Computed properties of AlTaGe (P4/nmm)

AlTaGe was built from MgTaGe (P4/nmm) by replacing Mg by Al.

Method
Structure relaxed by r2SCAN in a DFT program. Relaxed separately: PBEsol.

Computing times, on virtual CPUs of a shared AMD EPYC server
Method | k-points | One run
r2SCAN | 10×10×6 | 46 s on 1 CPU
PBEsol | 10×10×6 | 25 s on 1 CPU
r2SCAN+SOC | 10×10×6 | 83 s on 1 CPU
HSE06 | 8×8×5 | 54 s on 4 CPUs
HISS | 8×8×5 | 54 s on 4 CPUs
One run is the wall time to compute the 6-atom cell from scratch, at fixed geometry with those k-points, plus any analysis of its bands, orbitals and charges, which differs between methods.

The plasma energy is the unscreened one, from the bands' slopes on the Fermi surface, which was sampled on a fine grid of its own, and not on the k-mesh. It is not the plasmon's energy, which is shifted by transitions between bands. Among metals that have been measured, Drude fits to optical data mostly come within 10% of such values for simple and noble metals. They are up to about 40% lower for transition metals and their compounds, and lower still for strongly correlated ones. The mean over directions is a root mean square, and can be far from the value in any one direction: here the values in the basal plane and along c differ by a factor of up to 1.6. Spin-orbit coupling can matter with Ta: in tests on metals with 5d elements, it lowered the plasma energy by 5% typically and 17% at most. The product ρλ of resistivity and mean free path follows from the Fermi surface alone, which was sampled on a fine grid of its own, and not on the k-mesh. It assumes one mean free path λ for all electrons, and gives neither ρ nor λ by itself. The smaller it is, the less resistivity a thin film's or wire's surfaces add. As a guide to real films it is rough: among metals that have been measured, fits to resistivity against thickness match it for some, and are larger for most, at times tenfold. The mean over directions is a harmonic one, and can be far from the value in any one direction: here the values in the basal plane and along c differ by a factor of up to 2.6. Spin-orbit coupling can matter with Ta: in tests on W and Pt, it raised ρλ by 10 to 25%.

Structure
The crystal is tetragonal (P4/nmm). Its primitive cell in JSON:
{"lattice_angstrom": [[4.0428, 0.0, 0.0], [0.0, 4.0428, 0.0], [0.0, 0.0, 6.4167]], "species": ["Al", "Al", "Ge", "Ge", "Ta", "Ta"], "fractional": [[0.5, 0.0, 0.3128], [0.0, 0.5, 0.6872], [0.5, 0.0, 0.7022], [0.0, 0.5, 0.2978], [0.0, 0.0, 0.0], [0.5, 0.5, 0.0]]}

Properties
Property | Method and value
Formation energy (eV/atom) | r2SCAN gives −0.201, PBEsol gives −0.208
Volume per atom (Å³) | r2SCAN gives 17.48, PBEsol gives 17.26
Drude plasma energy (mean over directions), in eV | r2SCAN gives 4.71, PBEsol gives 4.75
Resistivity times mean free path, ρλ (mean over directions), in 10⁻¹⁶ Ω m² | r2SCAN gives 14.0, PBEsol gives 13.2

It has no band gap in r2SCAN. It has none in HSE06 or HISS either.

Stability
At 0 K, PBEsol finds an imaginary vibration in a supercell of 108 atoms, which may only come from too few k-points.